Computed properties of RuNiCo2 (R3m)

RuNiCo2 was built from RuNiCu2 (R3m; itself made from Ni by substitution) by replacing Cu by Co.

How was it computed?
The geometry is from PBE (VASP, 500 eV cutoff) under symmetry constraints. Values from the machine-learned potential MACE-MPA-0 follow a separate relaxation.

Computing times, on virtual CPUs of a shared server
Method | k-points | One run
PBE (VASP) | 17×17×17 | 4.4 min on 16 CPUs
MACE-MPA-0 | n/a | under 1 s on 1 CPU
One run is the wall time to compute the 4-atom cell from scratch, at fixed geometry with those k-points, plus any analysis of its bands, orbitals and charges, which differs between methods.

The density of states is a broadened average over interpolated bands, and can be 20% or more from the value at the Fermi level itself. The Fermi velocity is from interpolated bands, which at times puts it 10 to 20% too low. The spins were started parallel, and another order may lie lower.

Where are the atoms?
The crystal is trigonal, R3m (No. 160, hexagonal axes), with a = 2.571 Å, c = 24.701 Å. Its sites are Ni 3a (0, 0, 0.5026); Co 3a (0, 0, 0.9971), 3a (0, 0, 0.2509); Ru 3a (0, 0, 0.7494).

What is known of its stability?
At 0 K, MACE-MPA-0 finds no imaginary vibration in a supercell of 64 atoms. In PBE it is unstable against its elements.

What does the calculation predict?
Property | Method and value
Formation energy (eV/atom) | PBE gives 0.133, MACE-MPA-0 gives 0.141
Spin moment per atom (μB) | PBE gives 0.86
Volume per atom (Å³) | PBE gives 11.78, MACE-MPA-0 gives 11.91
Bulk modulus (GPa) | MACE-MPA-0 gives 224
Density of states at E_F (states/eV per atom) | PBE gives 1.40
Mean Fermi velocity (10⁵ m/s) | PBE gives 2.7

It has no band gap in PBE, and the states at the Fermi level are mainly Co d, Ni d and Ru d.